Crystal record: Ta8Rh (I4/mmm)

The starting structure is a calculated one from the Alexandria database (agm003268026).

Method
Our DFT code relaxed the cell in r2SCAN, with our DFT code's soft PAW datasets, plane waves to 500 eV, Gaussian smearing of 0.1 eV. That geometry also served for the hybrid HSE06 (our DFT code). A copy was also relaxed with PBEsol (our DFT code) and the machine-learned potential PET-OMat-S.

Computing times, on virtual CPUs of a shared AMD EPYC server
Method | k-points | One run
r2SCAN (our DFT code) | 10×10×10 | 1.9 min on 1 CPU
r2SCAN (VASP) | 10×10×10 | not given
PBEsol (our DFT code) | 10×10×10 | 75 s on 1 CPU
r2SCAN+SOC (our DFT code) | 10×10×10 | 1.9 min on 4 CPUs
HSE06 (our DFT code) | 10×10×10 | 1.7 min on 16 CPUs
HSEsol (our DFT code) | 10×10×10 | 1.7 min on 16 CPUs
PET-OMat-S | n/a | under 1 s on 1 CPU
One run is the wall time to compute the 9-atom cell from scratch, at fixed geometry with those k-points, plus any analysis of its bands, orbitals and charges, which differs between methods.

HSE06 tends to make a metal's bands too wide and its moments too large, so a GGA is often nearer to measurement. The density of states is a broadened average over interpolated bands, and can be 20% or more from the value at the Fermi level itself.

Structure
{"space_group": "I4/mmm (No. 139)", "abc_angstrom": [9.713, 9.713, 3.327], "angles": [90, 90, 90], "sites": [["Rh", "2a", 0, 0, 0], ["Ta", "8h", 0.3351, 0.3351, 0], ["Ta", "8i", 0, 0.3321, 0]]}

Stability
At 0 K, PBEsol finds no imaginary vibration at the zone centre.

Properties
Property | r2SCAN | HSE06 | PBEsol | PET-OMat-S
Formation energy (eV/atom) | −0.161 | n/a | −0.152 | −0.153
Volume per atom (Å³) | 17.44 | n/a | 17.11 | 17.73
Bulk modulus (GPa) | n/a | n/a | 220 | 199
Density of states at E_F (states/eV per atom) | 0.84 | 0.71 | 0.85 | n/a
Shear modulus (GPa) | n/a | n/a | 77 | 54
Debye temperature from elasticity (K) | n/a | n/a | 278 | 236
Highest phonon at Γ (cm⁻¹) | n/a | n/a | 173 | 162

It has no band gap in r2SCAN, and the states at the Fermi level are mainly Ta d. It has none in HSE06 or HSEsol either.